Crystal record: NiRuAl3 (P3m1)

This crystal was built from NiCuAl3 (P3m1; itself made from Al3Ni2 by substitution) by replacing Cu by Ru.

PBE: plane-wave DFT, gave the structure
MACE-MPA-0: machine-learned potential, relaxed for itself
r2SCAN: meta-GGA DFT, relaxed for itself

Computing times, on virtual CPUs of a shared Intel Xeon (Granite Rapids) server
Method | k-points | One run
PBE | 9×9×2 | 2.6 min on 1 CPU
r2SCAN | 9×9×2 | 1.9 min on 1 CPU
MACE-MPA-0 | n/a | under 1 s on 1 CPU
One run is the wall time to compute the 15-atom cell from scratch, at fixed geometry with those k-points, plus any analysis of its bands, orbitals and charges, which differs between methods.

The density of states is a broadened average over interpolated bands, and can be 20% or more from the value at the Fermi level itself. The properties listed below are for a state with no moment on Ni.

The crystal is trigonal, P3m1 (No. 156), with a = 4.136 Å, c = 15.086 Å. Its sites are Al 1a (0, 0, 0.0043), 1c (2/3, 1/3, 0.2186), 1b (1/3, 2/3, 0.1242), 1a (0, 0, 0.3344), 1c (2/3, 1/3, 0.5446), 1b (1/3, 2/3, 0.4489), 1a (0, 0, 0.6636), 1c (2/3, 1/3, 0.8787), 1b (1/3, 2/3, 0.7833); Ni 1b (1/3, 2/3, 0.2883), 1c (2/3, 1/3, 0.3792), 1c (2/3, 1/3, 0.7147); Ru 1c (2/3, 1/3, 0.0520), 1b (1/3, 2/3, 0.6169), 1b (1/3, 2/3, 0.9482).

At 0 K, MACE-MPA-0 finds no imaginary vibration in a supercell of 60 atoms.

Formation energy (eV/atom): PBE gives −0.513, MACE-MPA-0 gives −0.537, r2SCAN gives −0.546
Volume per atom (Å³): PBE gives 14.90, MACE-MPA-0 gives 14.92, r2SCAN gives 14.56
Bulk modulus (GPa): MACE-MPA-0 gives 138
Density of states within 0.4 eV of E_F (states/eV per atom): PBE gives 0.52, r2SCAN gives 0.48

It has no band gap in PBE, and the states at the Fermi level are mainly Ru d and Al p.